Computed properties of TiWCS (P-6m2)

This crystal was built from TiWNS (P-6m2; itself made from Nb2SC by substitution) by replacing N by C.

Method
Structure relaxed by PBEsol in the program VASP. Relaxed separately: the machine-learned potential PET-OMat-S.

Computing times, on virtual CPUs of a shared server
Method | k-points | One run
PBEsol (VASP) | 14×14×4 | 3.8 min on 1 CPU
PET-OMat-S | n/a | under 1 s on 1 CPU
One run is the wall time to compute the 8-atom cell from scratch, at fixed geometry with those k-points, plus any analysis of its bands, orbitals and charges, which differs between methods.

The density of states is a broadened average over interpolated bands, and can be 20% or more from the value at the Fermi level itself. The formation energy's elemental references include diamond-cubic C and the S8 molecule.

Structure
{"space_group": "P-6m2 (No. 187)", "abc_angstrom": [3.168, 3.168, 11.355], "angles": [90, 90, 120], "sites": [["C", "2g", 0, 0, 0.2552], ["S", "1d", 0.3333, 0.6667, 0.5], ["S", "1e", 0.6667, 0.3333, 0], ["Ti", "2i", 0.6667, 0.3333, 0.3513], ["W", "2h", 0.3333, 0.6667, 0.1612]]}

Properties
Formation energy (eV/atom): PBEsol gives −0.758, PET-OMat-S gives −0.686
Volume per atom (Å³): PBEsol gives 12.33, PET-OMat-S gives 12.67
Bulk modulus (GPa): PET-OMat-S gives 193
Density of states at E_F (states/eV per atom): PBEsol gives 0.42

It has no band gap in PBEsol, and the states at the Fermi level are mainly W d and Ti d.

Stability
At 0 K, PET-OMat-S finds no imaginary vibration in a supercell of 32 atoms.